Relaxed structures: Na2SiO3

Biaxial strain was applied to Na2SiO3 in the (010) plane. Positive strain is tensile. The atoms and the rest of the lattice relaxed, so that the only stress is the imposed one.

Na2SiO3 (Cmc21), relaxed in WC (SIESTA):
{"group": "Cmc2_1", "cell": {"a": 10.53, "b": 6.122, "c": 4.817}, "sites": [["Na", "8b", 0.1641, 0.3388, 0.5013], ["O", "4a", 0, 0.0877, 0.3803], ["O", "8b", 0.1312, 0.2892, 0.9828], ["Si", "4a", 0, 0.1586, 0.038]]}

Na2SiO3 (Cmc21), -1% biaxial strain in the (010) plane, relaxed in PBEsol (VASP):
{"group": "Cmc2_1", "cell": {"a": 10.442, "b": 6.148, "c": 4.771}, "sites": [["Na", "8b", 0.1651, 0.3414, 0.5006], ["O", "4a", 0, 0.0864, 0.3812], ["O", "8b", 0.131, 0.2889, 0.9826], ["Si", "4a", 0, 0.1578, 0.0391]]}

Na2SiO3 (Cmc21), -1% biaxial strain in the (010) plane, relaxed in WC (SIESTA):
{"group": "Cmc2_1", "cell": {"a": 10.426, "b": 6.173, "c": 4.768}, "sites": [["Na", "8b", 0.1641, 0.3418, 0.4999], ["O", "4a", 0, 0.0878, 0.3835], ["O", "8b", 0.1318, 0.2891, 0.9825], ["Si", "4a", 0, 0.1579, 0.0382]]}

Na2SiO3 (Cmc21), +1% biaxial strain in the (010) plane, relaxed in PBEsol (VASP):
{"group": "Cmc2_1", "cell": {"a": 10.653, "b": 6.048, "c": 4.868}, "sites": [["Na", "8b", 0.1653, 0.3358, 0.4964], ["O", "4a", 0, 0.0862, 0.6252], ["O", "8b", 0.1297, 0.2891, 0.017], ["Si", "4a", 0, 0.159, 0.9614]]}

Na2SiO3 (Cmc21), +1% biaxial strain in the (010) plane, relaxed in WC (SIESTA):
{"group": "Cmc2_1", "cell": {"a": 10.636, "b": 6.069, "c": 4.865}, "sites": [["Na", "8b", 0.1643, 0.3357, 0.4972], ["O", "4a", 0, 0.0876, 0.623], ["O", "8b", 0.1306, 0.2894, 0.0169], ["Si", "4a", 0, 0.1593, 0.9622]]}

Na2SiO3 (Cmc21), +2% biaxial strain in the (010) plane, relaxed in PBEsol (VASP):
{"group": "Cmc2_1", "cell": {"a": 10.759, "b": 5.998, "c": 4.916}, "sites": [["Na", "8b", 0.1654, 0.333, 0.4949], ["O", "4a", 0, 0.086, 0.6283], ["O", "8b", 0.1291, 0.2893, 0.0168], ["Si", "4a", 0, 0.1596, 0.9617]]}

Na2SiO3 (Cmc21), +2% biaxial strain in the (010) plane, relaxed in WC (SIESTA):
{"group": "Cmc2_1", "cell": {"a": 10.742, "b": 6.017, "c": 4.913}, "sites": [["Na", "8b", 0.1643, 0.3326, 0.4956], ["O", "4a", 0, 0.0875, 0.6262], ["O", "8b", 0.1299, 0.2896, 0.0167], ["Si", "4a", 0, 0.16, 0.9625]]}

Na2SiO3 (Cmc21), +2% biaxial strain in the (010) plane, other dimensions held, relaxed in PBEsol (VASP):
{"group": "Cmc2_1", "cell": {"a": 10.759, "b": 6.097, "c": 4.916}, "sites": [["Na", "8b", 0.165, 0.3357, 0.4955], ["O", "4a", 0, 0.0835, 0.629], ["O", "8b", 0.1287, 0.288, 0.0158], ["Si", "4a", 0, 0.1582, 0.9619]]}

Na2SiO3 (Cmc21), +2% biaxial strain in the (010) plane, other dimensions held, relaxed in WC (SIESTA):
{"group": "Cmc2_1", "cell": {"a": 10.742, "b": 6.122, "c": 4.913}, "sites": [["Na", "8b", 0.1639, 0.3355, 0.4962], ["O", "4a", 0, 0.085, 0.6268], ["O", "8b", 0.1296, 0.2884, 0.0157], ["Si", "4a", 0, 0.1586, 0.9627]]}
